Crystal record: TlInPBi (Cc)

TlInPBi was built from In2PBi (I-42d) by replacing 50% of the In by Tl in an ordered pattern.

r2SCAN: meta-GGA DFT, gave the structure
PBEsol: plane-wave DFT, relaxed for itself
MACE-MPA-0: machine-learned potential, relaxed for itself
B3LYP: hybrid DFT, relaxed for itself

Computing times, on virtual CPUs of a shared AMD EPYC server
Method | k-points | One run
r2SCAN | 8×8×8 | 3 min on 2 CPUs
PBEsol | 8×8×8 | 4.1 min on 1 CPU
r2SCAN+D3(BJ) | 8×8×8 | 1.8 min on 2 CPUs
HSE06 | 8×8×8 | 90 s on 16 CPUs
B3LYP | 3×3×3 | 2.1 min on 1 CPU
MACE-MPA-0 | n/a | under 1 s on 1 CPU
One run is the wall time to compute the 8-atom cell from scratch, at fixed geometry with those k-points, plus any analysis of its bands, orbitals and charges, which differs between methods. Semilocal runs correct the energies, forces and stresses of B3LYP for a coarse k-mesh, and a single run's time leaves them out.

The formation energy's elemental references include orthorhombic P. B3LYP is a global hybrid with parameters that were fitted to molecules.

The crystal is monoclinic (Cc). Its primitive cell in POSCAR format:
TlInPBi
1.0
-3.2227 3.2227 6.3277
3.2021 -3.2021 6.3067
3.22 3.1994 -6.3172
P Tl In Bi
2 2 2 2
Direct
0.2495 0.7569 0.5072
0.4923 0.4997 0.9928
0.5871 0.6302 0.4654
0.8717 0.4148 0.0346
0.3716 0.8284 0.952
0.1696 0.1264 0.548
0.7479 0.2405 0.4876
0.0103 0.003 0.0124

Property | r2SCAN | PBEsol | MACE-MPA-0 | B3LYP
Formation energy (eV/atom) | 0.001 | 0.103 | 0.057 | n/a
Volume per atom (Å³) | 32.57 | 31.98 | 33.27 | 34.32
Bulk modulus (GPa) | n/a | n/a | 39 | n/a

It has no band gap in r2SCAN.

At 0 K, r2SCAN finds no imaginary vibration at the zone centre. Its r2SCAN energy of mixing from In2PBi and Tl2PBi in the I-42d structure is +3 meV/atom.